Relaxed structures: Y2Rh2In

In Y2Rh2In, one Y atom in 12 was replaced by Sc or La. All runs used one cell of 30 atoms, in which the atoms and the lattice relaxed.

Y2Rh2In (C2/m), relaxed in r2SCAN:
{"group": "C2/m", "cell": {"a": 9.317, "b": 5.888, "c": 4.396, "beta": 118.14}, "sites": [["In", "2c", 0, 0, 0.5], ["Rh", "4g", 0, 0.2738, 0], ["Y", "4i", 0.2045, 0.5, 0.7046]]}

Y2Rh2In (started in C2/m), relaxed in PBEsol (doubtful: it relaxed to a cell whose proportions differ from the given one's by over 8%):
{"group": "Immm", "cell": {"a": 4.374, "b": 5.818, "c": 8.133}, "sites": [["In", "2b", 0, 0.5, 0.5], ["Rh", "4g", 0, 0.274, 0], ["Y", "4i", 0, 0, 0.2953]]}

Y2Rh2In (C2/m), relaxed in HISS:
{"group": "C2/m", "cell": {"a": 9.251, "b": 5.92, "c": 4.377, "beta": 118.22}, "sites": [["In", "2c", 0, 0, 0.5], ["Rh", "4g", 0, 0.2668, 0], ["Y", "4i", 0.2027, 0.5, 0.7028]]}

Y2Rh2In (C2/m), relaxed in HSE06:
{"group": "C2/m", "cell": {"a": 9.274, "b": 5.908, "c": 4.389, "beta": 118.22}, "sites": [["In", "2c", 0, 0, 0.5], ["Rh", "4g", 0, 0.2694, 0], ["Y", "4i", 0.2033, 0.5, 0.7034]]}

Sc substituting for Y in Y2Rh2In (C2/m), 1 in 12, relaxed in r2SCAN:
30
Lattice="8.7924 0 0.0004 4.3966 0 8.1552 2.1983 -8.8091 4.0776" pbc="T T T"
In 2.2 0 0.035
In 6.593 0 0.032
Y 2.195 -2.922 1.665
Y 6.598 -2.923 1.664
Y 4.399 0 2.417
Sc 8.79 0 2.374
Rh 2.18 -1.317 4.042
Rh 6.613 -1.318 4.049
Rh 6.593 -7.202 4.076
Rh 10.988 -4.552 4.088
Rh 6.597 -4.534 4.069
In 4.394 -2.924 4.086
In 8.794 -2.924 4.053
Rh 10.992 -7.234 4.163
Y 4.393 -5.887 5.743
Y 8.797 -5.886 5.742
Y 8.791 0 5.707
Y 4.399 0 5.763
Y 6.593 -2.939 6.485
Y 10.992 -2.935 6.484
Rh 4.378 -7.492 8.12
Rh 8.811 -7.491 8.127
In 10.993 -5.885 8.131
Rh 8.795 -4.275 8.147
In 6.593 -5.885 8.164
Rh 13.186 -4.257 8.166
Rh 8.791 -1.607 8.153
Rh 13.191 -1.575 8.241
Y 8.791 -5.87 10.563
Y 13.19 -5.874 10.562

Sc substituting for Y in Y2Rh2In (C2/m), 1 in 12, relaxed in PBEsol (doubtful: it relaxed to a cell whose proportions differ from the given one's by over 8%):
30
Lattice="8.7496 0 0.0002 4.375 0 8.0741 2.1875 -8.7053 4.0371" pbc="T T T"
In 2.188 0 0.037
In 6.561 0 0.034
Y 2.187 -2.891 1.65
Y 6.564 -2.892 1.647
Y 4.377 0 2.392
Sc 8.747 0 2.354
Rh 6.561 -7.116 4.035
Rh 6.564 -4.483 4.029
Rh 10.935 -4.501 4.047
In 4.373 -2.89 4.044
In 8.752 -2.89 4.01
Rh 2.171 -1.301 4.004
Rh 6.579 -1.302 4.009
Rh 10.938 -7.144 4.12
Y 4.374 -5.814 5.687
Y 8.751 -5.813 5.685
Y 4.378 0 5.708
Y 8.748 0 5.657
Y 6.561 -2.902 6.418
Y 10.938 -2.898 6.417
Rh 4.358 -7.405 8.041
Rh 8.767 -7.403 8.046
In 10.939 -5.815 8.047
In 6.56 -5.815 8.081
Rh 8.752 -4.222 8.066
Rh 13.122 -4.204 8.084
Rh 8.749 -1.59 8.072
Rh 13.126 -1.561 8.157
Y 8.749 -5.803 10.455
Y 13.126 -5.808 10.454

Sc substituting for Y in Y2Rh2In (C2/m), 1 in 12, relaxed in HSE06:
30
Lattice="8.7788 0 0.0015 4.3908 0 8.1146 2.1954 -8.8376 4.0573" pbc="T T T"
In 2.196 0 0.037
In 6.583 0 0.033
Y 2.192 -2.929 1.646
Y 6.589 -2.93 1.645
Y 4.392 0 2.416
Sc 8.777 0 2.371
Rh 6.584 -4.522 4.05
In 8.781 -2.934 4.03
Rh 2.177 -1.345 4.024
Rh 6.602 -1.347 4.031
Rh 6.584 -7.251 4.06
Rh 10.975 -7.279 4.147
Rh 10.975 -4.54 4.068
In 4.388 -2.93 4.066
Y 4.387 -5.909 5.704
Y 8.784 -5.908 5.702
Y 4.395 0 5.726
Y 8.777 0 5.67
Y 6.589 -2.95 6.461
Y 10.969 -2.946 6.46
Rh 4.373 -7.493 8.081
Rh 8.798 -7.491 8.088
In 6.584 -5.908 8.123
In 10.977 -5.904 8.087
Rh 8.78 -4.315 8.107
Rh 13.17 -4.298 8.126
Rh 8.779 -1.587 8.117
Rh 13.171 -1.559 8.204
Y 8.785 -5.887 10.518
Y 13.165 -5.891 10.517

La substituting for Y in Y2Rh2In (C2/m), 1 in 12, relaxed in r2SCAN:
30
Lattice="8.8191 0 0.0003 4.4098 0 8.2464 2.2049 -8.8474 4.1232" pbc="T T T"
Y 2.222 -2.971 1.683
Y 6.599 -2.97 1.689
Y 4.408 0 2.426
La 8.822 0 2.436
Rh 2.206 -7.251 4.11
Rh 6.613 -7.226 4.11
Rh 6.615 -4.573 4.123
Rh 11.023 -4.564 4.139
In 4.411 -2.959 4.105
Rh 2.217 -1.355 4.148
In 8.818 -2.973 4.166
Rh 6.602 -1.349 4.151
Y 4.427 -5.876 5.806
Y 8.803 -5.877 5.812
Y 4.404 0 5.788
Y 8.825 0 5.806
Y 6.591 -2.939 6.56
Y 11.046 -2.949 6.565
In 6.616 -5.888 8.228
Rh 8.82 -4.274 8.246
Rh 4.411 -1.596 8.233
Rh 8.818 -1.621 8.233
In 6.636 0 8.194
In 11.003 0 8.2
Rh 4.422 -7.493 8.271
Rh 8.807 -7.498 8.274
In 11.023 -5.874 8.289
Rh 13.228 -4.283 8.262
Y 8.796 -5.908 10.683
Y 13.251 -5.899 10.689

La substituting for Y in Y2Rh2In (C2/m), 1 in 12, relaxed in PBEsol (doubtful: it relaxed to a cell whose proportions differ from the given one's by over 8%):
30
Lattice="8.7726 0 0.0003 4.3866 0 8.1617 2.1933 -8.7399 4.0809" pbc="T T T"
Y 2.207 -2.931 1.668
Y 6.566 -2.929 1.674
Y 4.384 0 2.399
La 8.775 0 2.411
Rh 2.194 -7.161 4.075
Rh 6.579 -7.135 4.066
Rh 6.579 -4.518 4.077
Rh 10.966 -4.511 4.095
In 4.387 -2.922 4.063
In 8.772 -2.936 4.123
Rh 6.569 -1.33 4.105
Rh 10.976 -1.334 4.103
Y 4.401 -5.808 5.749
Y 4.381 0 5.733
Y 8.778 0 5.748
Y 8.76 -5.811 5.755
Y 6.557 -2.907 6.491
Y 10.988 -2.915 6.496
In 6.581 -5.818 8.144
Rh 8.772 -1.605 8.147
In 6.6 0 8.111
In 10.946 0 8.117
Rh 8.763 -7.41 8.186
Rh 13.169 -7.406 8.184
In 10.965 -5.804 8.204
Rh 8.773 -4.222 8.158
Rh 13.159 -4.229 8.176
Rh 4.387 -1.578 8.156
Y 8.75 -5.833 10.571
Y 13.182 -5.825 10.577

La substituting for Y in Y2Rh2In (C2/m), 1 in 12, relaxed in HISS:
30
Lattice="8.7892 0 0.0008 4.3954 0 8.1825 2.1977 -8.8926 4.0912" pbc="T T T"
Y 2.21 -2.991 1.658
Y 6.581 -2.99 1.666
Y 4.393 0 2.421
La 8.792 0 2.443
Rh 2.198 -7.32 4.067
Rh 6.592 -7.307 4.078
Rh 6.596 -4.558 4.093
Rh 10.983 -4.543 4.099
In 4.397 -2.981 4.073
In 8.787 -2.984 4.131
Rh 2.216 -1.405 4.118
Rh 6.574 -1.401 4.119
Y 4.407 -5.902 5.749
Y 4.391 0 5.731
Y 8.779 -5.903 5.757
Y 8.794 0 5.754
Y 6.57 -2.952 6.522
Y 11.008 -2.96 6.527
In 6.609 0 8.136
In 10.971 0 8.142
Rh 4.413 -7.487 8.209
Rh 8.772 -7.492 8.211
In 6.595 -5.911 8.164
In 10.985 -5.908 8.223
Rh 8.794 -4.334 8.184
Rh 13.181 -4.35 8.19
Rh 4.396 -1.573 8.158
Rh 8.79 -1.586 8.17
Y 8.768 -5.941 10.614
Y 13.206 -5.933 10.618

La substituting for Y in Y2Rh2In (C2/m), 1 in 12, relaxed in HSE06:
30
Lattice="8.8065 0 0.001 4.4042 0 8.2048 2.2021 -8.8748 4.1024" pbc="T T T"
Y 2.214 -2.983 1.666
Y 6.595 -2.982 1.673
Y 4.401 0 2.424
La 8.81 0 2.442
Rh 2.202 -7.293 4.083
Rh 6.605 -7.274 4.09
Rh 6.608 -4.565 4.103
Rh 11.006 -4.549 4.113
In 4.406 -2.971 4.082
In 8.804 -2.979 4.143
Rh 2.218 -1.385 4.128
Rh 6.59 -1.38 4.131
Y 4.416 -5.892 5.769
Y 8.797 -5.893 5.776
Y 4.398 0 5.752
Y 8.813 0 5.774
Y 11.031 -2.955 6.54
Y 6.582 -2.947 6.534
Rh 4.42 -7.489 8.231
Rh 8.792 -7.495 8.233
In 6.608 -5.903 8.185
In 11.006 -5.896 8.245
Rh 8.81 -4.31 8.206
Rh 13.208 -4.326 8.215
Rh 4.404 -1.582 8.186
Rh 8.807 -1.601 8.192
In 6.623 0 8.158
In 10.991 0 8.166
Y 8.784 -5.928 10.637
Y 13.233 -5.92 10.643
